Relaxed structures from a DFT study of Ru on Mo's site in MoTe2 (P63/mmc)

They can include metastable forms and reference structures, such as a clean host or a free molecule. Learned potentials proposed many of the starting structures, and made any amorphous part.

A periodic cell (Mo17RuTe36, charge +1, atomic moments summing to 0.9 μB), relaxed in r2SCAN+rVV10:
54
Lattice="10.6266 0 0 5.3133 9.2029 0 0 0 14.1809" pbc="T T T"
Te 1.819 1.001 1.731
Te 5.326 1.005 1.735
Te 3.549 4.092 1.749
Te 7.065 4.104 1.711
Te 12.414 7.149 1.734
Te 5.333 7.165 1.742
Te 8.877 7.168 1.713
Te 8.903 1.08 1.829
Te 10.593 4.019 1.837
Ru 10.792 1.938 3.542
Mo 3.544 2.021 3.541
Mo 7.019 2.101 3.542
Mo 5.328 5.112 3.541
Mo 12.413 5.11 3.541
Mo 8.764 5.161 3.542
Mo 7.121 8.189 3.541
Mo 10.644 8.16 3.542
Mo 14.185 8.159 3.541
Te 10.593 4.019 5.244
Te 5.325 1.004 5.349
Te 8.903 1.079 5.255
Te 3.549 4.091 5.334
Te 12.413 7.148 5.348
Te 5.333 7.165 5.339
Te 1.819 1 5.352
Te 7.065 4.103 5.373
Te 8.876 7.167 5.369
Te 3.545 2.042 8.841
Te 7.088 2.042 8.84
Te 10.63 2.041 8.841
Te 5.314 5.111 8.845
Te 8.86 5.109 8.839
Te 12.398 5.108 8.836
Te 7.087 8.178 8.843
Te 10.632 8.177 8.844
Te 14.171 8.18 8.836
Mo 1.778 1.024 10.634
Mo 5.321 1.026 10.633
Mo 8.863 1.023 10.633
Mo 3.544 4.092 10.633
Mo 7.091 4.092 10.633
Mo 10.633 4.091 10.632
Mo 5.317 7.164 10.633
Mo 8.862 7.157 10.633
Mo 12.408 7.157 10.633
Te 3.546 2.042 12.425
Te 7.089 2.042 12.426
Te 10.629 2.042 12.425
Te 5.313 5.111 12.422
Te 8.861 5.108 12.426
Te 12.397 5.108 12.429
Te 7.088 8.177 12.425
Te 10.632 8.177 12.422
Te 14.171 8.18 12.429
